Ag4NCl (P-6m2)

This crystal was built from Na4NCl (P-6m2; itself made from Na2S by substitution) by replacing Na by Ag.

VASP relaxed the cell in rev-vdW-DF2, with PBE PAW potentials (N, Cl, Ag), a 520 eV cutoff, Gaussian smearing of 0.1 eV.

Computing times, on virtual CPUs of a shared server
Method | k-points | One run
rev-vdW-DF2 (VASP) | 10×10×5 | 3.9 min on 1 CPU
r2SCAN (VASP) | 10×10×5 | 4.2 min on 2 CPUs
One run is the wall time to compute the 6-atom cell from scratch, at fixed geometry with those k-points, plus any analysis of its bands, orbitals and charges, which differs between methods.

The cell's proportions changed by 26% as it relaxed. A machine-learned potential finds that this structure, once disturbed, distorts and gains at least 321 meV per atom. The density of states is a broadened average over interpolated bands, and can be 20% or more from the value at the Fermi level itself.

data_Ag4NCl
_symmetry_space_group_name_H-M 'P-6m2'
_symmetry_Int_Tables_number 187
_cell_length_a 4.303
_cell_length_b 4.303
_cell_length_c 6.294
_cell_angle_alpha 90
_cell_angle_beta 90
_cell_angle_gamma 120
loop_
_atom_site_label
_atom_site_fract_x
_atom_site_fract_y
_atom_site_fract_z
N1 0 0 0
Ag1 0 0 0.5
Ag2 0.3333 0.6667 0
Ag3 0.6667 0.3333 0.2161
Cl1 0.3333 0.6667 0.5

In rev-vdW-DF2 it is unstable against its elements.

Formation energy (eV/atom): rev-vdW-DF2 gives 0.627
Volume per atom (Å³): rev-vdW-DF2 gives 16.82
Density of states at E_F (states/eV per atom): rev-vdW-DF2 gives 0.24

It has no band gap in rev-vdW-DF2.